Trigonal SrCuTeO6 from first principles

This crystal was derived from SrCuTeO6 (P312) by rearranging the Cu and Te atoms into a pattern of space group P-31m.

Method
r2SCAN: meta-GGA DFT (VASP), gave the structure
PBEsol: plane-wave DFT (VASP), relaxed for itself

Computing times, on virtual CPUs of a shared Intel Xeon server
Method | k-points | One run
r2SCAN (VASP) | 7×7×3 | not given
r2SCAN (GPAW) | 7×7×3 | 57 min on 8 CPUs
PBEsol (VASP) | 7×7×3 | not given
rSCAN (VASP) | 7×7×3 | not given
HSE06 (VASP) | 4×4×2 | not given
PBEsol+DMFT (w2dynamics) | 8×8×4 | not given
One run is the wall time to compute the 18-atom cell from scratch, at fixed geometry with those k-points, plus any analysis of its bands, orbitals and charges, which differs between methods. DMFT's k-points and times are for primitive cells, which can have fewer atoms, and one run covers its bands and all the iterations of its loop.

A machine-learned potential finds that this structure, once disturbed, distorts and gains at least 24 meV per atom. r2SCAN tends to overstate a metal's moments. The density of states is a broadened average over interpolated bands, and can be 20% or more from the value at the Fermi level itself. The spins were started parallel, and another order may lie lower.

Structure
The crystal is trigonal (P-31m). Its primitive cell in POSCAR format:
SrCuTeO6
1.0
5.2516 0 0
-2.6258 4.548 0
0 0 10.6158
O Cu Te Sr
12 2 2 2
Direct
0.4024 0.0005 0.349
0.3745 0.0005 0.8519
0.0003 0.4026 0.349
0.0003 0.3748 0.8519
0.5982 0.5985 0.349
0.626 0.6263 0.8519
0.0003 0.5985 0.151
0.0003 0.6263 0.6481
0.5982 0.0005 0.151
0.626 0.0005 0.6481
0.4024 0.4026 0.151
0.3745 0.3748 0.6481
0.3336 0.6672 0.25
0.6669 0.3339 0.25
0.3336 0.6672 0.75
0.6669 0.3339 0.75
0.0003 0.0005 0.0485
0.0003 0.0005 0.4515

Stability
At 0 K, the machine-learned potential SevenNet-l3i5 finds it unstable, with imaginary vibration at the zone centre (down to 452i cm⁻¹). In r2SCAN another ordering, of space group P312, lies 275 meV/atom lower.

Properties
Method | Formation energy (eV/atom) | Spin moment per atom (μB) | Volume per atom (Å³) | Density of states within 0.4 eV of E_F (states/eV per atom)
r2SCAN | −1.184 | 0.06 | 14.09 | 0.29
PBEsol | −1.128 | 0.06 | 14.04 | 0.40

It has no band gap in r2SCAN, and the states at the Fermi level are mainly O p and Cu d. Dynamical mean-field theory (PBEsol+DMFT in w2dynamics; U = 9.4 eV and J = 0.98 eV on Cu d; a static U of 8 eV on O p and 2 eV on Te p) describes the paramagnet at 600 K. Such results depend on U and J, and some true Mott insulators stay metals. The paramagnet is a Fermi liquid. It has a mass enhancement of 1.2 and no large unscreened d moment.